Relaxed structures: Mn3Ir

Films of Mn3Ir with (10-10) faces were cut to different thicknesses. Each has the bulk's composition, and bare surfaces. The in-plane lattice was held at the bulk's, and all atoms relaxed.

The (10-10) surface of Mn3Ir (P63/mmc), 4.5 Å film, relaxed in PBE (doubtful):
8
Lattice="4.0408 0 0 0 5.1668 0 0 0 15.9826" pbc="T T F"
Ir 1.01 0 6.578
Mn 1.01 2.583 6.668
Mn 3.031 1.411 7.295
Mn 3.031 3.756 7.295
Mn 1.01 1.411 8.687
Mn 1.01 3.756 8.687
Mn 3.031 2.583 9.315
Ir 3.031 0 9.404

The (10-10) surface of Mn3Ir (P63/mmc), 4.5 Å film, relaxed in r2SCAN+rVV10 (doubtful):
8
Lattice="3.9935 0 0 0 5.1136 0 0 0 15.9826" pbc="T T F"
Ir 0.998 0 6.576
Mn 0.998 2.557 6.68
Mn 2.995 1.397 7.308
Mn 2.995 3.716 7.308
Mn 0.998 1.397 8.675
Mn 0.998 3.716 8.675
Mn 2.995 2.557 9.303
Ir 2.995 0 9.406

The (10-10) surface of Mn3Ir (P63/mmc), 8.9 Å film, relaxed in PBE (doubtful):
16
Lattice="4.0408 0 0 0 5.1668 0 0 0 20.4565" pbc="T T F"
Ir 1.01 0 6.563
Mn 1.01 2.583 6.667
Mn 3.031 1.402 7.299
Mn 3.031 3.764 7.299
Mn 1.01 1.388 8.677
Mn 1.01 3.779 8.677
Mn 3.031 2.583 9.385
Ir 3.031 0 9.487
Ir 1.01 2.583 10.969
Mn 1.01 0 11.071
Mn 3.031 1.195 11.78
Mn 3.031 3.972 11.78
Mn 1.01 1.181 13.158
Mn 1.01 3.986 13.158
Mn 3.031 0 13.79
Ir 3.031 2.583 13.894

The (10-10) surface of Mn3Ir (P63/mmc), 8.9 Å film, relaxed in r2SCAN+rVV10 (doubtful):
16
Lattice="3.9935 0 0 0 5.1136 0 0 0 20.4565" pbc="T T F"
Ir 0.998 0 6.583
Mn 0.998 2.557 6.702
Mn 2.995 1.388 7.331
Mn 2.995 3.725 7.331
Mn 0.998 1.377 8.688
Mn 0.998 3.737 8.688
Mn 2.995 2.557 9.391
Ir 2.995 0 9.494
Ir 0.998 2.557 10.963
Mn 0.998 0 11.065
Mn 2.995 1.18 11.769
Mn 2.995 3.934 11.769
Mn 0.998 1.168 13.126
Mn 0.998 3.945 13.126
Mn 2.995 0 13.755
Ir 2.995 2.557 13.874

The (10-10) surface of Mn3Ir (P63/mmc), 13.4 Å film, relaxed in PBE (doubtful):
24
Lattice="4.0408 0 0 0 5.1668 0 0 0 24.9304" pbc="T T F"
Ir 1.01 0 6.56
Mn 1.01 2.583 6.675
Mn 3.031 1.403 7.298
Mn 3.031 3.763 7.298
Mn 1.01 1.386 8.68
Mn 1.01 3.781 8.68
Mn 3.031 2.583 9.387
Ir 3.031 0 9.487
Ir 1.01 2.583 10.973
Mn 1.01 0 11.072
Mn 3.031 1.212 11.767
Mn 3.031 3.954 11.767
Mn 1.01 1.212 13.164
Mn 1.01 3.954 13.164
Mn 3.031 0 13.858
Ir 3.031 2.583 13.958
Ir 1.01 0 15.443
Mn 1.01 2.583 15.543
Mn 3.031 1.386 16.251
Mn 3.031 3.781 16.251
Mn 1.01 1.403 17.632
Mn 1.01 3.763 17.632
Mn 3.031 2.583 18.255
Ir 3.031 0 18.371

The (10-10) surface of Mn3Ir (P63/mmc), 13.4 Å film, relaxed in r2SCAN+rVV10 (doubtful):
24
Lattice="3.9935 0 0 0 5.1136 0 0 0 24.9304" pbc="T T F"
Ir 0.998 0 6.604
Mn 0.998 2.557 6.726
Mn 2.995 1.393 7.353
Mn 2.995 3.72 7.353
Mn 0.998 1.376 8.712
Mn 0.998 3.738 8.712
Mn 2.995 2.557 9.416
Ir 2.995 0 9.514
Ir 0.998 2.557 10.988
Mn 0.998 0 11.09
Mn 2.995 1.195 11.777
Mn 2.995 3.918 11.777
Mn 0.998 1.195 13.153
Mn 0.998 3.918 13.153
Mn 2.995 0 13.841
Ir 2.995 2.557 13.943
Ir 0.998 0 15.416
Mn 0.998 2.557 15.514
Mn 2.995 1.376 16.219
Mn 2.995 3.738 16.219
Mn 0.998 1.393 17.577
Mn 0.998 3.72 17.577
Mn 2.995 2.557 18.204
Ir 2.995 0 18.326
